Relaxed structures: PdAu2In

In PdAu2In, one In atom in 8 was replaced by Mg or Zn. All runs used one cell of 32 atoms, in which the atoms and the lattice relaxed.

PdAu2In (I-4m2), relaxed in PBEsol:
{"group": "I-4m2", "cell": {"a": 4.114, "c": 8.053}, "sites": [["Au", "2a", 0, 0, 0], ["Au", "2d", 0, 0.5, 0.75], ["In", "2c", 0, 0.5, 0.25], ["Pd", "2b", 0, 0, 0.5]]}

PdAu2In (I-4m2), relaxed in r2SCAN+SOC:
{"group": "I-4m2", "cell": {"a": 4.142, "c": 8.093}, "sites": [["Au", "2a", 0, 0, 0], ["Au", "2d", 0, 0.5, 0.75], ["In", "2c", 0, 0.5, 0.25], ["Pd", "2b", 0, 0, 0.5]]}

PdAu2In (I-4m2), relaxed in HSE06:
{"group": "I-4m2", "cell": {"a": 4.211, "c": 7.9}, "sites": [["Au", "2a", 0, 0, 0], ["Au", "2d", 0, 0.5, 0.75], ["In", "2c", 0, 0.5, 0.25], ["Pd", "2b", 0, 0, 0.5]]}

Mg substituting for In in PdAu2In (I-4m2), 1 in 8, relaxed in r2SCAN:
{"group": "I-4m2", "cell": {"a": 8.261, "c": 16.262}, "sites": [["Au", "2a", 0, 0, 0], ["Au", "2b", 0, 0, 0.5], ["Au", "4f", 0, 0.5, 0.0001], ["Au", "8h", 0.2454, 0.2546, 0.25], ["Au", "8i", 0, 0.2503, 0.6257], ["Au", "8i", 0, 0.2535, 0.1264], ["In", "2d", 0, 0.5, 0.75], ["In", "4e", 0, 0, 0.2498], ["In", "8g", 0.2491, 0.2491, 0], ["Mg", "2c", 0, 0.5, 0.25], ["Pd", "8i", 0, 0.2492, 0.376], ["Pd", "8i", 0, 0.2508, 0.874]]}

Mg substituting for In in PdAu2In (I-4m2), 1 in 8, relaxed in PBEsol:
{"group": "I-4m2", "cell": {"a": 8.191, "c": 16.15}, "sites": [["Au", "2a", 0, 0, 0], ["Au", "2b", 0, 0, 0.5], ["Au", "4f", 0, 0.5, 0.0001], ["Au", "8h", 0.2459, 0.2541, 0.25], ["Au", "8i", 0, 0.2504, 0.6256], ["Au", "8i", 0, 0.2531, 0.1262], ["In", "2d", 0, 0.5, 0.75], ["In", "4e", 0, 0, 0.2498], ["In", "8g", 0.2492, 0.2492, 0], ["Mg", "2c", 0, 0.5, 0.25], ["Pd", "8i", 0, 0.2491, 0.3758], ["Pd", "8i", 0, 0.2505, 0.8741]]}

Mg substituting for In in PdAu2In (I-4m2), 1 in 8, relaxed in r2SCAN+SOC:
{"group": "I-4m2", "cell": {"a": 8.246, "c": 16.222}, "sites": [["Au", "2a", 0, 0, 0], ["Au", "2b", 0, 0, 0.5], ["Au", "4f", 0, 0.5, 0.0003], ["Au", "8h", 0.2455, 0.2545, 0.25], ["Au", "8i", 0, 0.2504, 0.6256], ["Au", "8i", 0, 0.2532, 0.1265], ["In", "2d", 0, 0.5, 0.75], ["In", "4e", 0, 0, 0.2498], ["In", "8g", 0.2491, 0.2491, 0], ["Mg", "2c", 0, 0.5, 0.25], ["Pd", "8i", 0, 0.2492, 0.3759], ["Pd", "8i", 0, 0.2509, 0.8741]]}

Mg substituting for In in PdAu2In (I-4m2), 1 in 8, relaxed in HSE06:
{"group": "I-4m2", "cell": {"a": 8.274, "c": 16.25}, "sites": [["Au", "2a", 0, 0, 0], ["Au", "2b", 0, 0, 0.5], ["Au", "4f", 0, 0.5, 0], ["Au", "8h", 0.2457, 0.2543, 0.25], ["Au", "8i", 0, 0.25, 0.6257], ["Au", "8i", 0, 0.2527, 0.1261], ["In", "2d", 0, 0.5, 0.75], ["In", "4e", 0, 0, 0.2497], ["In", "8g", 0.2494, 0.2494, 0], ["Mg", "2c", 0, 0.5, 0.25], ["Pd", "8i", 0, 0.2498, 0.3759], ["Pd", "8i", 0, 0.2512, 0.874]]}

Zn substituting for In in PdAu2In (I-4m2), 1 in 8, relaxed in r2SCAN:
{"group": "I-4m2", "cell": {"a": 8.249, "c": 16.237}, "sites": [["Au", "2a", 0, 0, 0], ["Au", "2b", 0, 0, 0.5], ["Au", "4f", 0, 0.5, 0.5009], ["Au", "8h", 0.2445, 0.2555, 0.25], ["Au", "8i", 0, 0.2501, 0.626], ["Au", "8i", 0, 0.2565, 0.1269], ["In", "2d", 0, 0.5, 0.75], ["In", "4e", 0, 0, 0.2496], ["In", "8g", 0.2492, 0.2492, 0], ["Pd", "8i", 0, 0.2491, 0.8737], ["Pd", "8i", 0, 0.2506, 0.3751], ["Zn", "2c", 0, 0.5, 0.25]]}

Zn substituting for In in PdAu2In (I-4m2), 1 in 8, relaxed in PBEsol:
{"group": "I-4m2", "cell": {"a": 8.175, "c": 16.133}, "sites": [["Au", "2a", 0, 0, 0], ["Au", "2b", 0, 0, 0.5], ["Au", "4f", 0, 0.5, 0.5009], ["Au", "8h", 0.2448, 0.2552, 0.25], ["Au", "8i", 0, 0.25, 0.626], ["Au", "8i", 0, 0.2562, 0.1268], ["In", "2d", 0, 0.5, 0.75], ["In", "4e", 0, 0, 0.2495], ["In", "8g", 0.2493, 0.2493, 0], ["Pd", "8i", 0, 0.249, 0.8738], ["Pd", "8i", 0, 0.2508, 0.3749], ["Zn", "2c", 0, 0.5, 0.25]]}

Zn substituting for In in PdAu2In (I-4m2), 1 in 8, relaxed in r2SCAN+SOC:
{"group": "I-4m2", "cell": {"a": 8.234, "c": 16.2}, "sites": [["Au", "2a", 0, 0, 0], ["Au", "2b", 0, 0, 0.5], ["Au", "4f", 0, 0.5, 0.5007], ["Au", "8h", 0.2448, 0.2552, 0.25], ["Au", "8i", 0, 0.2501, 0.6259], ["Au", "8i", 0, 0.2564, 0.127], ["In", "2d", 0, 0.5, 0.75], ["In", "4e", 0, 0, 0.2496], ["In", "8g", 0.2492, 0.2492, 0], ["Pd", "8i", 0, 0.2491, 0.8739], ["Pd", "8i", 0, 0.2506, 0.375], ["Zn", "2c", 0, 0.5, 0.25]]}

Zn substituting for In in PdAu2In (I-4m2), 1 in 8, relaxed in HSE06:
{"group": "I-4m2", "cell": {"a": 8.26, "c": 16.239}, "sites": [["Au", "2a", 0, 0, 0], ["Au", "2b", 0, 0, 0.5], ["Au", "4f", 0, 0.5, 0.501], ["Au", "8h", 0.2448, 0.2552, 0.25], ["Au", "8i", 0, 0.2498, 0.626], ["Au", "8i", 0, 0.2555, 0.1264], ["In", "2d", 0, 0.5, 0.75], ["In", "4e", 0, 0, 0.2495], ["In", "8g", 0.2494, 0.2494, 0], ["Pd", "8i", 0, 0.2496, 0.8737], ["Pd", "8i", 0, 0.2507, 0.3753], ["Zn", "2c", 0, 0.5, 0.25]]}
